Computed properties of NaScMn2O6 (I-42m)

This crystal was built from NaScTi2O6 (I-42m; itself made from SrTiO3 by substitution) by replacing Ti by Sn, then replacing Sn by Mn.

PBE: plane-wave DFT (VASP), gave the structure
MACE-MPA-0: machine-learned potential, relaxed for itself
r2SCAN: meta-GGA DFT (VASP), at the PBE geometry

Computing times, on virtual CPUs of a shared server
Method | k-points | One run
PBE (VASP) | 6×6×6 | 4.6 min on 2 CPUs
r2SCAN (VASP) | 6×6×6 | 4.5 min on 8 CPUs
MACE-MPA-0 | n/a | under 1 s on 1 CPU
One run is the wall time to compute the 10-atom cell from scratch, at fixed geometry with those k-points, plus any analysis of its bands, orbitals and charges, which differs between methods.

A machine-learned potential finds that this structure, once disturbed, distorts and gains at least 64 meV per atom. The formation energy's elemental references include antiferromagnetic fcc Mn. Bulk NaScMn2O6 was computed with parallel spins. At its relaxed geometry under PBE, the lower of two antiparallel starts ends about 75 meV per magnetic atom lower, so the moment, gap and stability given are not the ground state's.

data_NaScMn2O6
_symmetry_space_group_name_H-M 'I-42m'
_symmetry_Int_Tables_number 121
_cell_length_a 5.137
_cell_length_b 5.137
_cell_length_c 7.574
_cell_angle_alpha 90
_cell_angle_beta 90
_cell_angle_gamma 90
loop_
_atom_site_label
_atom_site_fract_x
_atom_site_fract_y
_atom_site_fract_z
O1 0.3229 0.3229 0.2282
O2 0 0.5 0
Na1 0 0 0
Sc1 0 0 0.5
Mn1 0 0.5 0.25

Sc has 8 O at 2.15 to 2.57 Å.

Band gap (eV): PBE gives 0.06, r2SCAN gives 0.21
Formation energy (eV/atom): PBE gives −2.062
Spin moment per atom (μB): PBE gives 0.60, r2SCAN gives 0.60
Volume per atom (Å³): PBE gives 10.00, MACE-MPA-0 gives 10.39

The PBE gap is so narrow that the bands may be crossed or inverted.

At 0 K, MACE-MPA-0 finds it unstable, with imaginary vibration at the zone centre (down to 259i cm⁻¹).